Relaxed structures: FeCoNi2B4

The Co and Ni atoms of FeCoNi2B4 were arranged in different patterns on the sites that they share. All patterns used one cell of 16 atoms with 6 of these sites, and the atoms and the lattice relaxed.

FeCoNi2B4 (Pmm2), Pmm2 order with 60% unlike pairs, spin-polarized, relaxed in PBE (VASP):
{"group": "Pmm2", "cell": {"a": 2.916, "b": 2.998, "c": 7.307}, "sites": [["B", "1a", 0, 0, 0.5701], ["B", "1b", 0, 0.5, 0.43], ["B", "1c", 0.5, 0, 0.0678], ["B", "1d", 0.5, 0.5, 0.9283], ["Co", "1a", 0, 0, 0.8581], ["Fe", "1c", 0.5, 0, 0.3572], ["Ni", "1b", 0, 0.5, 0.1425], ["Ni", "1d", 0.5, 0.5, 0.6461]]}

FeCoNi2B4 (Pmm2), Pmm2 order with 40% unlike pairs, spin-polarized, relaxed in PBE (VASP):
{"group": "Pmm2", "cell": {"a": 2.918, "b": 2.986, "c": 7.32}, "sites": [["B", "1a", 0, 0, 0.5694], ["B", "1b", 0, 0.5, 0.4332], ["B", "1c", 0.5, 0, 0.0719], ["B", "1d", 0.5, 0.5, 0.9272], ["Co", "1d", 0.5, 0.5, 0.6435], ["Fe", "1c", 0.5, 0, 0.3571], ["Ni", "1a", 0, 0, 0.8548], ["Ni", "1b", 0, 0.5, 0.1428]]}

FeCoNi2B4 (Pmm2), Pmm2 order with 20% unlike pairs, spin-polarized, relaxed in PBE (VASP):
{"group": "Pmm2", "cell": {"a": 2.92, "b": 2.99, "c": 7.325}, "sites": [["B", "1a", 0, 0, 0.5649], ["B", "1b", 0, 0.5, 0.4247], ["B", "1c", 0.5, 0, 0.0755], ["B", "1d", 0.5, 0.5, 0.9369], ["Co", "1b", 0, 0.5, 0.1375], ["Fe", "1c", 0.5, 0, 0.3589], ["Ni", "1a", 0, 0, 0.853], ["Ni", "1d", 0.5, 0.5, 0.6485]]}
